Relaxed structures: CaPb2Zr3O9

Biaxial strain was applied to CaPb2Zr3O9 in the (001) plane. Positive strain is tensile. The atoms and the rest of the lattice relaxed, so that the only stress is the imposed one.

CaPb2Zr3O9 (P4mm), -0.5% biaxial strain in the (001) plane, relaxed in PBEsol (Quantum ESPRESSO):
{"group": "P4mm", "cell": {"a": 4.068, "c": 12.895}, "sites": [["Ca", "1a", 0, 0, 0.3918], ["O", "1b", 0.5, 0.5, 0.0081], ["O", "1b", 0.5, 0.5, 0.3412], ["O", "1b", 0.5, 0.5, 0.6739], ["O", "2c", 0, 0.5, 0.1621], ["O", "2c", 0, 0.5, 0.4894], ["O", "2c", 0, 0.5, 0.8266], ["Pb", "1a", 0, 0, 0.0439], ["Pb", "1a", 0, 0, 0.7092], ["Zr", "1b", 0.5, 0.5, 0.19], ["Zr", "1b", 0.5, 0.5, 0.5207], ["Zr", "1b", 0.5, 0.5, 0.8553]]}

CaPb2Zr3O9 (P4mm), -1% biaxial strain in the (001) plane, relaxed in PBEsol (Quantum ESPRESSO):
{"group": "P4mm", "cell": {"a": 4.047, "c": 12.984}, "sites": [["Ca", "1a", 0, 0, 0.3918], ["O", "1b", 0.5, 0.5, 0.008], ["O", "1b", 0.5, 0.5, 0.3411], ["O", "1b", 0.5, 0.5, 0.6737], ["O", "2c", 0, 0.5, 0.1615], ["O", "2c", 0, 0.5, 0.4891], ["O", "2c", 0, 0.5, 0.8261], ["Pb", "1a", 0, 0, 0.0438], ["Pb", "1a", 0, 0, 0.7092], ["Zr", "1b", 0.5, 0.5, 0.1911], ["Zr", "1b", 0.5, 0.5, 0.5217], ["Zr", "1b", 0.5, 0.5, 0.8564]]}

CaPb2Zr3O9 (P4mm), -1.5% biaxial strain in the (001) plane, relaxed in PBEsol (Quantum ESPRESSO):
{"group": "P4mm", "cell": {"a": 4.027, "c": 13.086}, "sites": [["Ca", "1a", 0, 0, 0.3921], ["O", "1b", 0.5, 0.5, 0.0077], ["O", "1b", 0.5, 0.5, 0.3409], ["O", "1b", 0.5, 0.5, 0.6734], ["O", "2c", 0, 0.5, 0.1609], ["O", "2c", 0, 0.5, 0.4888], ["O", "2c", 0, 0.5, 0.8255], ["Pb", "1a", 0, 0, 0.0439], ["Pb", "1a", 0, 0, 0.7092], ["Zr", "1b", 0.5, 0.5, 0.1922], ["Zr", "1b", 0.5, 0.5, 0.5228], ["Zr", "1b", 0.5, 0.5, 0.8575]]}

CaPb2Zr3O9 (P4mm), -1.5% biaxial strain in the (001) plane, other dimensions held, relaxed in PBEsol (Quantum ESPRESSO):
{"group": "P4mm", "cell": {"a": 4.027, "c": 12.816}, "sites": [["Ca", "1a", 0, 0, 0.3895], ["O", "1b", 0.5, 0.5, 0.0097], ["O", "1b", 0.5, 0.5, 0.3426], ["O", "1b", 0.5, 0.5, 0.6754], ["O", "2c", 0, 0.5, 0.1621], ["O", "2c", 0, 0.5, 0.4891], ["O", "2c", 0, 0.5, 0.8264], ["Pb", "1a", 0, 0, 0.042], ["Pb", "1a", 0, 0, 0.7073], ["Zr", "1b", 0.5, 0.5, 0.1908], ["Zr", "1b", 0.5, 0.5, 0.5214], ["Zr", "1b", 0.5, 0.5, 0.8562]]}
